KAsCO (R3m)

This crystal was modelled from NaNCO (R3m) by replacing Na by K, then replacing N by As.

How was it computed?
The geometry is from PBEsol (VASP, 520 eV cutoff) under symmetry constraints. Values from the machine-learned potential SevenNet-0, SCAN (GPAW) and LDA (GPAW) follow a separate relaxation.

Computing times, on virtual CPUs of a shared Intel Xeon server
Method | k-points | One run
PBEsol (VASP) | 9×9×9 | not given
LDA (GPAW) | 9×9×9 | 3.5 min on 2 CPUs
SCAN (GPAW) | 9×9×9 | 4.3 min on 8 CPUs
SevenNet-0 | n/a | under 1 s on 1 CPU
One run is the wall time to compute the 4-atom cell from scratch, at fixed geometry with those k-points, plus any analysis of its bands, orbitals and charges, which differs between methods.

A machine-learned potential finds that this structure, once disturbed, distorts and gains at least 43 meV per atom. The formation energy's elemental references include diamond-cubic C.

Where are the atoms?
data_KAsCO
_symmetry_space_group_name_H-M 'R3m'
_symmetry_Int_Tables_number 160
_cell_length_a 4.915
_cell_length_b 4.915
_cell_length_c 15.798
_cell_angle_alpha 90
_cell_angle_beta 90
_cell_angle_gamma 120
loop_
_atom_site_label
_atom_site_fract_x
_atom_site_fract_y
_atom_site_fract_z
C1 0 0 0.975
As1 0 0 0.0841
O1 0 0 0.8976
K1 0 0 0.5333

What is known of its stability?
At 0 K, PBEsol finds it unstable against strain, though PBEsol in the program GPAW finds no imaginary vibration at the zone centre.

What does the calculation predict?
Property | Method and value
Band gap (eV) | PBEsol gives 2.77, SCAN gives 3.17, LDA gives 2.71
Formation energy (eV/atom) | PBEsol gives −0.446, SevenNet-0 gives −0.448, LDA gives −0.481
Volume per atom (Å³) | PBEsol gives 27.55, SevenNet-0 gives 29.00, SCAN gives 26.92, LDA gives 23.89
Mean static permittivity | PBEsol gives 7.5
Harmonic-mean electron mass (m_e) | PBEsol gives 0.666, SCAN gives 0.690, LDA gives 0.684
Harmonic-mean hole mass (m_e) | PBEsol gives 1.35
Long-wavelength refractive index | PBEsol gives 1.70

In PBEsol the gap is indirect; the valence edge is mainly As p and O p.